Computed properties of MgZn4Se2STe2 (Cm)

This crystal was built from MgZn4Se3Te2 (Cm; itself made from ZnSe by substitution) by replacing 33.3% of the Se by S in an ordered pattern.

Our DFT code relaxed the cell in HSE06, with our DFT code's soft PAW datasets, plane waves to 420 eV, Gaussian smearing of 0.02 eV, and energies, forces and stresses corrected to twice the k-points along each axis by r2SCAN's change. A copy was also relaxed with r2SCAN (our DFT code), the hybrid HISS+SOC (our DFT code) and the machine-learned potential SevenNet-0.

Computing times, on virtual CPUs of a shared Intel Xeon server
Method | k-points | One run
HSE06 (our DFT code) | 3×3×3 | 2.9 min on 2 CPUs
r2SCAN (our DFT code) | 6×6×6 | 2.7 min on 6 CPUs
r2SCAN+D3(BJ) (our DFT code) | 6×6×6 | 8.5 min on 2 CPUs
SCAN+rVV10 (VASP) | 6×6×6 | not given
HISS+SOC (our DFT code) | 4×4×4 | 12 min on 16 CPUs
SevenNet-0 | n/a | under 1 s on 1 CPU
One run is the wall time to compute the 10-atom cell from scratch, at fixed geometry with those k-points, plus any analysis of its bands, orbitals and charges, which differs between methods. Semilocal runs correct the energies, forces and stresses of HSE06 (our DFT code) and HISS+SOC (our DFT code) for a coarse k-mesh, and a single run's time leaves them out.

The formation energy's elemental references include the S8 molecule. HISS is a doubly range-separated hybrid on PBE, with exact exchange only at middle range. The HSE06 k-mesh is coarse, which can put its gap about 0.1 eV off.

Property | HSE06 | r2SCAN | HISS+SOC | SevenNet-0
Band gap (eV) | 2.14 | 1.73 | 2.43 | n/a
Formation energy (eV/atom) | −0.868 | −0.853 | n/a | −0.722
Volume per atom (Å³) | 25.36 | 25.02 | 24.95 | 25.82
Bulk modulus (GPa) | n/a | n/a | n/a | 49
Harmonic-mean electron mass (m_e) | n/a | 0.154 | 0.166 | n/a
Harmonic-mean hole mass (m_e) | n/a | n/a | 0.33 | n/a

In HSE06 the gap is direct.

At 0 K, HSE06 finds no imaginary vibration at the zone centre.

The crystal is monoclinic (Cm). Its primitive cell in POSCAR format:
MgZn4Se2STe2
1.0
1.2044 -3.9814 0
5.994 3.986 -0.009
1.1565 2.5227 8.8456
Mg Zn S Se Te
1 4 1 2 2
Direct
0.5904 0.7698 0.411
0.0085 0.0019 0.015
0.1876 0.5832 0.792
0.4163 0.2279 0.6047
0.7968 0.414 0.1795
0.6036 0.5458 0.6615
0.9961 0.7431 0.249
0.1978 0.3537 0.0419
0.399 0.9463 0.8516
0.804 0.1643 0.4438

Mg has 1 S at 2.47, 2 Se at 2.57 and 1 Te at 2.79 Å.